Trigonal CsAcSSe from first principles

The starting structure is a calculated one from the Alexandria database (agm005181118).

We optimised the atoms and lattice with plane-wave r2SCAN in our DFT code, keeping the symmetry. We then ran the hybrid HSE06 (VASP) on the result. For comparison we relaxed it with PBEsol (our DFT code) and the machine-learned potential SevenNet-l3i5+D3(BJ).

Computing times, on virtual CPUs of a shared AMD EPYC server
Method | k-points | One run
r2SCAN (our DFT code) | 8×8×8 | 98 s on 1 CPU
PBEsol (our DFT code) | 8×8×8 | 52 s on 1 CPU
MGGAC (VASP) | 8×8×8 | not given
LAK (VASP) | 8×8×8 | not given
HSE06 (VASP) | 4×4×4 | not given
RS-DDH (our DFT code) | 4×4×4 | 66 s on 2 CPUs
SevenNet-l3i5+D3(BJ) | n/a | under 1 s on 1 CPU
One run is the wall time to compute the 4-atom cell from scratch, at fixed geometry with those k-points, plus any analysis of its bands, orbitals and charges, which differs between methods. One run of RS-DDH (our DFT code) leaves out the run for its permittivity.

Spin-orbit coupling is left out of the properties listed below, though the crystal holds Ac. The formation energy's elemental references include the S8 molecule.

The crystal is trigonal (R3m). Its primitive cell in extended XYZ format, in Å:
4
Lattice="2.262 3.9179 0 -2.262 3.9179 0 0 -2.6119 8.3939" pbc="T T T"
S 0 0 5.757
Se 0 2.612 2.493
Cs 0 5.224 8.381
Ac 0 5.224 4.235

Cs has 3 S at 3.70 and 3 Se at 3.62 Å; Ac has 3 S at 3.02 and 3 Se at 3.14 Å.

Property | r2SCAN | HSE06 | PBEsol | SevenNet-l3i5+D3(BJ)
Band gap (eV) | 3.08 | 3.56 | 2.55 | n/a
Formation energy (eV/atom) | −2.126 | n/a | −1.822 | −1.755
Volume per atom (Å³) | 37.19 | n/a | 35.58 | 35.30
Mean static permittivity | 10.9 | n/a | 11.9 | n/a
Bulk modulus (GPa) | n/a | n/a | 32 | 28
Harmonic-mean electron mass (m_e) | 0.585 | n/a | 0.556 | n/a
Mean electronic permittivity | 4.30 | n/a | 4.90 | n/a
Shear modulus (GPa) | n/a | n/a | 15 | 14
Debye temperature from elasticity (K) | n/a | n/a | 168 | 160

In r2SCAN the gap is indirect; the valence edge is mainly Se p and S p; the conduction edge is mainly Ac d.

At 0 K, r2SCAN finds no imaginary vibration at the zone centre.